Tetragonal MgMo2Si2 from first principles

The starting structure is a calculated one from the Alexandria database (agm002995707).

How was it computed?
Our DFT code relaxed the cell in PBEsol, with our DFT code's soft PAW datasets, plane waves to 420 eV, Gaussian smearing of 0.1 eV. A copy was also relaxed with the hybrid HSE06 (our DFT code) and the hybrid HISS+SOC (our DFT code).

Computing times, on virtual CPUs of a shared AMD EPYC server
Method | k-points | One run
PBEsol (our DFT code) | 5×5×9 | 14 s on 1 CPU
r2SCAN (our DFT code) | 5×5×9 | 35 s on 1 CPU
HSE06 (our DFT code) | 5×5×9 | 56 s on 4 CPUs
HISS+SOC (our DFT code) | 5×5×9 | 2.1 min on 16 CPUs
PBEsol+DMFT (w2dynamics) | 10×6×6 | not given
One run is the wall time to compute the 10-atom cell from scratch, at fixed geometry with those k-points, plus any analysis of its bands, orbitals and charges, which differs between methods. DMFT's k-points and times are for primitive cells, which can have fewer atoms, and one run covers its bands and all the iterations of its loop.

HSE06 tends to make a metal's bands too wide and its moments too large, so a GGA is often nearer to measurement. HISS+SOC tends to make a metal's bands too wide and its moments too large, so a GGA is often nearer to measurement. HISS is a doubly range-separated hybrid on PBE, with exact exchange only at middle range. The density of states is a broadened average over interpolated bands, and can be 20% or more from the value at the Fermi level itself.

Where are the atoms?
data_MgMo2Si2
_symmetry_space_group_name_H-M 'P4/mbm'
_symmetry_Int_Tables_number 127
_cell_length_a 6.601
_cell_length_b 6.601
_cell_length_c 3.299
_cell_angle_alpha 90
_cell_angle_beta 90
_cell_angle_gamma 90
loop_
_atom_site_label
_atom_site_fract_x
_atom_site_fract_y
_atom_site_fract_z
Mg1 0 0 0
Si1 0.1292 0.3708 0
Mo1 0.3341 0.1659 0.5

What is known of its stability?
At 0 K, PBEsol finds no imaginary vibration in a supercell of 160 atoms.

What does the calculation predict?
Formation energy (eV/atom): PBEsol gives −0.372, HSE06 gives −0.380
Volume per atom (Å³): PBEsol gives 14.38, HSE06 gives 14.32, HISS+SOC gives 14.14
Bulk modulus (GPa): PBEsol gives 183
Density of states at E_F (states/eV per atom): PBEsol gives 0.23, HSE06 gives 0.06, HISS+SOC gives 0.04
Shear modulus (GPa): PBEsol gives 114
Debye temperature from elasticity (K): PBEsol gives 579

It has no band gap in PBEsol, and the states at the Fermi level are mainly Mo d. It has none in HSE06 or HISS+SOC either. BLYP in the program VASP disagrees on the formation energy, giving −0.169 eV/atom. Local-orbital optB88-vdW in the program CP2K disagrees on the formation energy, giving −0.170 eV/atom. Dynamical mean-field theory (PBEsol+DMFT in w2dynamics; U = 3.2 eV and J = 0.53 eV on Mo d) describes the paramagnet at 600 K. Such results depend on U and J. The paramagnet is a Fermi liquid. It has a mass enhancement of 1.1 and no large unscreened d moment.